Relaxed structures: LaInZnTe3

In LaInZnTe3, every Zn atom was replaced by Ca or Hg. Each began in the structure of LaInZnTe3, and the atoms and the lattice relaxed within its symmetry.

LaInZnTe3 (Cmcm), relaxed in HSE06 (VASP):
{"group": "Cmcm", "cell": {"a": 4.471, "b": 15.435, "c": 12.065}, "sites": [["In", "4c", 0, 0.2403, 0.25], ["La", "4a", 0, 0, 0], ["Te", "4c", 0, 0.0751, 0.75], ["Te", "8f", 0, 0.3635, 0.5747], ["Zn", "4c", 0, 0.469, 0.75]]}

LaInZnTe3 (Cmcm), relaxed in PBEsol (VASP):
{"group": "Cmcm", "cell": {"a": 4.381, "b": 14.838, "c": 11.783}, "sites": [["In", "4c", 0, 0.2432, 0.25], ["La", "4a", 0, 0, 0], ["Te", "4c", 0, 0.0798, 0.75], ["Te", "8f", 0, 0.3564, 0.5736], ["Zn", "4c", 0, 0.4682, 0.75]]}

LaInCaTe3 (Cmcm), unstable to distortion according to a learned potential, relaxed in PBEsol (VASP):
{"group": "Cmcm", "cell": {"a": 4.551, "b": 15.093, "c": 12.629}, "sites": [["Ca", "4c", 0, 0.3955, 0.75], ["In", "4c", 0, 0.3125, 0.25], ["La", "4a", 0, 0, 0], ["Te", "4c", 0, 0.0413, 0.75], ["Te", "8f", 0, 0.3546, 0.521]]}

LaInCaTe3 (Cmcm), unstable to distortion according to a learned potential, relaxed in r2SCAN (VASP):
{"group": "Cmcm", "cell": {"a": 4.647, "b": 15.712, "c": 12.872}, "sites": [["Ca", "4c", 0, 0.3961, 0.75], ["In", "4c", 0, 0.3215, 0.25], ["La", "4a", 0, 0, 0], ["Te", "4c", 0, 0.0357, 0.75], ["Te", "8f", 0, 0.3599, 0.5218]]}

LaInHgTe3 (Cmcm), relaxed in r2SCAN (VASP):
{"group": "Cmcm", "cell": {"a": 4.572, "b": 15.269, "c": 12.006}, "sites": [["Hg", "4c", 0, 0.4698, 0.75], ["In", "4c", 0, 0.2401, 0.25], ["La", "4a", 0, 0, 0], ["Te", "4c", 0, 0.0882, 0.75], ["Te", "8f", 0, 0.3577, 0.5623]]}
